Relaxed structures: K2HSI

In K2HSI, a fraction x of the S atoms was replaced by Se. Every composition used one cell of 10 atoms with 2 of these sites, and the atoms and the lattice relaxed.

K2HSI (P21/m), relaxed in LDA (GPAW):
{"group": "P2_1/m", "cell": {"a": 6.617, "b": 4.786, "c": 8.873, "beta": 99.26}, "sites": [["H", "2e", 0.3754, 0.25, 0.2506], ["I", "2e", 0.2863, 0.25, 0.6293], ["K", "2e", 0.2083, 0.75, 0.351], ["K", "2e", 0.266, 0.75, 0.9035], ["S", "2e", 0.2301, 0.25, 0.1227]]}

K2HSI (P21/m), relaxed in TM (VASP):
{"group": "P2_1/m", "cell": {"a": 6.794, "b": 4.921, "c": 9.135, "beta": 98.55}, "sites": [["H", "2e", 0.3682, 0.25, 0.2459], ["I", "2e", 0.2807, 0.25, 0.6289], ["K", "2e", 0.2141, 0.75, 0.352], ["K", "2e", 0.2662, 0.75, 0.9016], ["S", "2e", 0.2316, 0.25, 0.1222]]}

K2HSI (P21/m), relaxed in r2SCAN+D3(BJ)-ATM (our DFT code):
{"group": "P2_1/m", "cell": {"a": 6.836, "b": 4.923, "c": 9.234, "beta": 97.94}, "sites": [["H", "2e", 0.3688, 0.25, 0.2424], ["I", "2e", 0.2788, 0.25, 0.6301], ["K", "2e", 0.216, 0.75, 0.3533], ["K", "2e", 0.263, 0.75, 0.9026], ["S", "2e", 0.2323, 0.25, 0.1225]]}

K4H2SeSI2 (Pm), relaxed in PBEsol (our DFT code):
{"group": "Pm", "cell": {"a": 6.862, "b": 4.975, "c": 9.245, "beta": 98.19}, "sites": [["H", "1a", 0.3667, 0, 0.2468], ["H", "1b", 0.6229, 0.5, 0.7467], ["I", "1a", 0.2804, 0, 0.6278], ["I", "1b", 0.7194, 0.5, 0.3701], ["K", "1a", 0.7366, 0, 0.1064], ["K", "1a", 0.7854, 0, 0.6407], ["K", "1b", 0.215, 0.5, 0.3534], ["K", "1b", 0.2704, 0.5, 0.9041], ["S", "1a", 0.2317, 0, 0.1238], ["Se", "1b", 0.7716, 0.5, 0.8802]]}

K4H2SeSI2 (Pm), relaxed in LDA (GPAW):
{"group": "Pm", "cell": {"a": 6.652, "b": 4.865, "c": 8.891, "beta": 98.97}, "sites": [["H", "1a", 0.3657, 0, 0.2545], ["H", "1b", 0.6239, 0.5, 0.7391], ["I", "1a", 0.2852, 0, 0.626], ["I", "1b", 0.714, 0.5, 0.3721], ["K", "1a", 0.7324, 0, 0.1072], ["K", "1a", 0.7909, 0, 0.6431], ["K", "1b", 0.2088, 0.5, 0.3504], ["K", "1b", 0.2743, 0.5, 0.9034], ["S", "1a", 0.2288, 0, 0.1231], ["Se", "1b", 0.7759, 0.5, 0.8812]]}

K4H2SeSI2 (Pm), relaxed in TM (VASP):
{"group": "Pm", "cell": {"a": 6.836, "b": 4.989, "c": 9.184, "beta": 98.24}, "sites": [["H", "1a", 0.3598, 0, 0.248], ["H", "1b", 0.6312, 0.5, 0.7449], ["I", "1a", 0.2794, 0, 0.6263], ["I", "1b", 0.7194, 0.5, 0.3723], ["K", "1a", 0.7324, 0, 0.1089], ["K", "1a", 0.7846, 0, 0.6423], ["K", "1b", 0.2145, 0.5, 0.3518], ["K", "1b", 0.274, 0.5, 0.9014], ["S", "1a", 0.2296, 0, 0.1225], ["Se", "1b", 0.7751, 0.5, 0.8816]]}

K4H2SeSI2 (Pm), relaxed in r2SCAN+D3(BJ)-ATM (our DFT code):
{"group": "Pm", "cell": {"a": 6.875, "b": 4.995, "c": 9.28, "beta": 97.66}, "sites": [["H", "1a", 0.3619, 0, 0.2454], ["H", "1b", 0.6292, 0.5, 0.7484], ["I", "1a", 0.2769, 0, 0.627], ["I", "1b", 0.7221, 0.5, 0.3711], ["K", "1a", 0.7362, 0, 0.1079], ["K", "1a", 0.7824, 0, 0.6409], ["K", "1b", 0.2171, 0.5, 0.353], ["K", "1b", 0.2701, 0.5, 0.9022], ["S", "1a", 0.232, 0, 0.1233], ["Se", "1b", 0.7722, 0.5, 0.8809]]}

K2HSeI (P21/m), relaxed in PBEsol (our DFT code):
{"group": "P2_1/m", "cell": {"a": 6.898, "b": 5.054, "c": 9.26, "beta": 98.12}, "sites": [["H", "2e", 0.3671, 0.25, 0.2562], ["I", "2e", 0.2797, 0.25, 0.6266], ["K", "2e", 0.2154, 0.75, 0.3584], ["K", "2e", 0.2722, 0.75, 0.8929], ["Se", "2e", 0.2256, 0.25, 0.1193]]}

K2HSeI (P21/m), relaxed in TM (VASP):
{"group": "P2_1/m", "cell": {"a": 6.876, "b": 5.046, "c": 9.238, "beta": 98.27}, "sites": [["H", "2e", 0.3651, 0.25, 0.2566], ["I", "2e", 0.2785, 0.25, 0.626], ["K", "2e", 0.2168, 0.75, 0.358], ["K", "2e", 0.2744, 0.75, 0.8911], ["Se", "2e", 0.2242, 0.25, 0.1192]]}

K2HSeI (P21/m), relaxed in r2SCAN+D3(BJ)-ATM (our DFT code):
{"group": "P2_1/m", "cell": {"a": 6.914, "b": 5.06, "c": 9.327, "beta": 97.53}, "sites": [["H", "2e", 0.3641, 0.25, 0.2535], ["I", "2e", 0.2764, 0.25, 0.6264], ["K", "2e", 0.2183, 0.75, 0.3587], ["K", "2e", 0.2714, 0.75, 0.8918], ["Se", "2e", 0.2265, 0.25, 0.1193]]}

K2HSeI (P21/m), relaxed in LDA (SIESTA):
{"group": "P2_1/m", "cell": {"a": 6.707, "b": 4.988, "c": 8.847, "beta": 99.03}, "sites": [["H", "2e", 0.3631, 0.25, 0.2699], ["I", "2e", 0.2879, 0.25, 0.6254], ["K", "2e", 0.2065, 0.75, 0.3563], ["K", "2e", 0.2763, 0.75, 0.8943], ["Se", "2e", 0.2219, 0.25, 0.1195]]}
